Relaxed structures: MnGaGe

In MnGaGe, one Ge atom in 8 was replaced by Cd or Pt. All runs used one cell of 24 atoms, in which the atoms and the lattice relaxed.

Cd substituting for Ge in MnGaGe (P4/nmm), 1 in 8, spin-polarized, relaxed in PBEsol:
{"group": "I4mm", "cell": {"a": 7.754, "c": 11.715}, "sites": [["Cd", "2a", 0, 0, 0.3507], ["Ga", "2a", 0, 0, 0.1366], ["Ga", "2a", 0, 0, 0.642], ["Ga", "4b", 0, 0.5, 0.15], ["Ga", "8c", 0.2466, 0.2466, 0.3546], ["Ge", "2a", 0, 0, 0.8579], ["Ge", "4b", 0, 0.5, 0.3621], ["Ge", "8c", 0.2484, 0.2484, 0.1401], ["Mn", "8d", 0, 0.2508, 0.998], ["Mn", "8d", 0, 0.2582, 0.5045]]}

Pt substituting for Ge in MnGaGe (P4/nmm), 1 in 8, spin-polarized, relaxed in PBEsol:
{"group": "I4mm", "cell": {"a": 7.717, "c": 11.699}, "sites": [["Ga", "2a", 0, 0, 0.1498], ["Ga", "2a", 0, 0, 0.6438], ["Ga", "4b", 0, 0.5, 0.1497], ["Ga", "8c", 0.2354, 0.2354, 0.3503], ["Ge", "2a", 0, 0, 0.8571], ["Ge", "4b", 0, 0.5, 0.3635], ["Ge", "8c", 0.2487, 0.2487, 0.1384], ["Mn", "8d", 0, 0.2471, 0.9967], ["Mn", "8d", 0, 0.2579, 0.5051], ["Pt", "2a", 0, 0, 0.361]]}
